Relaxed structures: Li2CuO2

One point defect at a time was put into Li2CuO2: O vacancy; Cu vacancy. The perfect cell has 25 atoms. Its lattice was held, and the atoms relaxed.

A neutral O vacancy in Li2CuO2 (Immm), 25-atom cell, relaxed in PBEsol (VASP):
24
Lattice="4.3248 1.8455 -4.5744 4.3248 1.8455 4.5744 5.766 -3.6901 0" pbc="T T T"
O 8.708 -0.057 -3.311
O 5.708 0.058 -3.311
Li 8.585 -1.848 -2.663
Li 5.831 1.849 -2.663
Li 4.328 0.017 -1.872
Li 7.208 0 -1.895
Li 10.088 -0.016 -1.872
O 7.069 -1.88 -1.479
O 7.346 1.881 -1.479
O 4.325 1.845 -1.164
Cu 5.832 -1.873 -0.044
Cu 2.883 -1.845 0
Cu 8.583 1.874 -0.044
Cu 8.731 -1.843 0.112
Cu 5.685 1.844 0.112
O 7.282 -1.856 1.295
O 7.133 1.857 1.295
Li 4.387 -0.092 1.826
Li 7.208 0 1.818
Li 10.028 0.093 1.826
Li 8.491 -1.842 2.859
Li 5.925 1.842 2.859
O 5.785 -0.002 3.245
O 8.63 0.003 3.245

A neutral O vacancy in Li2CuO2 (Immm), 25-atom cell, relaxed in PBE (SIESTA):
24
Lattice="4.3916 1.8818 -4.6619 4.3916 1.8818 4.6619 5.8554 -3.7637 0" pbc="T T T"
O 8.841 -0.058 -3.354
O 5.798 0.058 -3.354
Li 8.72 -1.888 -2.74
Li 5.918 1.888 -2.74
Li 4.396 0.017 -1.887
Li 7.319 0 -1.916
Li 10.243 -0.017 -1.887
O 7.185 -1.923 -1.509
O 7.453 1.923 -1.509
O 4.392 1.882 -1.194
Cu 5.91 -1.911 -0.044
Cu 8.728 1.911 -0.044
Cu 8.854 -1.88 0.101
Cu 5.784 1.88 0.101
O 7.395 -1.89 1.332
O 7.244 1.89 1.332
Li 7.319 0 1.846
Li 4.448 -0.098 1.862
Li 10.19 0.098 1.862
Li 8.624 -1.878 2.923
Li 6.015 1.878 2.923
O 5.872 0.003 3.284
O 8.766 -0.003 3.284
Cu 7.319 0 4.66

A neutral Cu vacancy in Li2CuO2 (Immm), 25-atom cell, relaxed in PBEsol (VASP):
{"group": "C2/m", "cell": {"a": 9.404, "b": 9.149, "c": 6.846, "beta": 124.27}, "sites": [["Cu", "4i", 0.0924, 0, 0.8898], ["Cu", "4i", 0.2019, 0.5, 0.3019], ["Li", "4h", 0, 0.2446, 0.5], ["Li", "8j", 0.0977, 0.3002, 0.9067], ["Li", "8j", 0.2036, 0.1958, 0.3093], ["O", "4g", 0, 0.1384, 0], ["O", "8j", 0.1083, 0.3535, 0.3771], ["O", "8j", 0.1937, 0.14, 0.7926]]}

A neutral Cu vacancy in Li2CuO2 (Immm), 25-atom cell, relaxed in PBE (SIESTA):
{"group": "C2/m", "cell": {"a": 9.556, "b": 9.324, "c": 6.961, "beta": 124.07}, "sites": [["Cu", "4i", 0.093, 0, 0.8902], ["Cu", "4i", 0.2019, 0.5, 0.3021], ["Li", "4h", 0, 0.2394, 0.5], ["Li", "8j", 0.0982, 0.3025, 0.9075], ["Li", "8j", 0.2032, 0.1937, 0.3087], ["O", "4g", 0, 0.139, 0], ["O", "8j", 0.1083, 0.3523, 0.377], ["O", "8j", 0.1936, 0.1415, 0.7932]]}
